Zr2WMoN4 (Cm)

The starting structure is that of MoN (P6_3/mmc), with 1/2 of the Mo replaced by Zr and 1/4 of the Mo replaced by W in one ordered arrangement.

r2SCAN: meta-GGA DFT (VASP), gave the structure
PBEsol: plane-wave DFT (VASP), relaxed for itself
PET-OMAD-S: machine-learned potential, relaxed for itself

Computing times, on virtual CPUs of a shared Intel Xeon server
Method | k-points | One run
r2SCAN (VASP) | 14×9×14 | not given
r2SCAN (GPAW) | 14×9×14 | 45 min on 8 CPUs
PBEsol (VASP) | 14×9×14 | not given
LAK (VASP) | 14×9×14 | not given
PET-OMAD-S | n/a | under 1 s on 1 CPU
One run is the wall time to compute the 8-atom cell from scratch, at fixed geometry with those k-points, plus any analysis of its bands, orbitals and charges, which differs between methods.

The density of states is a broadened average over interpolated bands, and can be 20% or more from the value at the Fermi level itself.

data_Zr2WMoN4
_symmetry_space_group_name_H-M 'Cm'
_symmetry_Int_Tables_number 8
_cell_length_a 12.708
_cell_length_b 2.991
_cell_length_c 5.114
_cell_angle_alpha 90
_cell_angle_beta 113.43
_cell_angle_gamma 90
loop_
_atom_site_label
_atom_site_fract_x
_atom_site_fract_y
_atom_site_fract_z
N1 0.3696 0 0.0249
N2 0.6267 0 0.944
N3 0.8776 0 0.5419
N4 0.1262 0 0.4742
Zr1 0.9984 0 0.006
Zr2 0.2526 0 0.2601
Mo1 0.5008 0 0.5034
W1 0.7482 0 0.7455

Method | Formation energy (eV/atom) | Volume per atom (Å³) | Bulk modulus (GPa) | Density of states at E_F (states/eV per atom)
r2SCAN | −1.007 | 11.15 | n/a | 0.29
PBEsol | −1.063 | 10.91 | n/a | 0.30
PET-OMAD-S | −1.037 | 10.94 | 282 | n/a

It has no band gap in r2SCAN, and the states at the Fermi level are mainly Mo d, W d and Zr d.

At 0 K, PET-OMAD-S finds it unstable, with imaginary vibration in a supercell of 32 atoms (down to 83i cm⁻¹).